Al6NP2As3 (P3m1)

The starting structure is that of AlP (P6_3mc), with 1/2 of the P replaced by As and 1/6 of the P replaced by N in one ordered arrangement.

PBEsol: plane-wave DFT (VASP), gave the structure
MACE-MPA-0: machine-learned potential, relaxed for itself
SCAN: meta-GGA DFT (VASP), relaxed for itself

Computing times, on virtual CPUs of a shared server
Method | k-points | One run
PBEsol (VASP) | 8×8×2 | 3.2 min on 1 CPU
SCAN (VASP) | 8×8×2 | 7 min on 6 CPUs
MACE-MPA-0 | n/a | under 1 s on 1 CPU
One run is the wall time to compute the 12-atom cell from scratch, at fixed geometry with those k-points, plus any analysis of its bands, orbitals and charges, which differs between methods.

A machine-learned potential finds that this structure, once disturbed, distorts and gains at least 74 meV per atom. The formation energy's elemental references include orthorhombic P.

The crystal is trigonal (P3m1). Its primitive cell in POSCAR format:
Al6NP2As3
1.0
3.827 0 0
-1.9135 3.3142 0
0 0 18.7715
N Al P As
1 6 2 3
Direct
0.3333 0.6667 0.1292
0.3333 0.6667 0.0295
0.6667 0.3333 0.1505
0.3333 0.6667 0.3185
0.6667 0.3333 0.488
0.3333 0.6667 0.6681
0.6667 0.3333 0.8478
0.6667 0.3333 0.2764
0.3333 0.6667 0.4454
0.6667 0.3333 0.6191
0.3333 0.6667 0.799
0.6667 0.3333 0.9785

Property | PBEsol | MACE-MPA-0 | SCAN
Band gap (eV) | 0.17 | n/a | 0.54
Formation energy (eV/atom) | −0.456 | −0.520 | n/a
Volume per atom (Å³) | 19.84 | 20.33 | 19.75
Bulk modulus (GPa) | n/a | 85 | n/a

The PBEsol gap is so narrow that the bands may be crossed or inverted.

At 0 K, MACE-MPA-0 finds it unstable, with imaginary vibration in a supercell of 48 atoms (down to 114i cm⁻¹).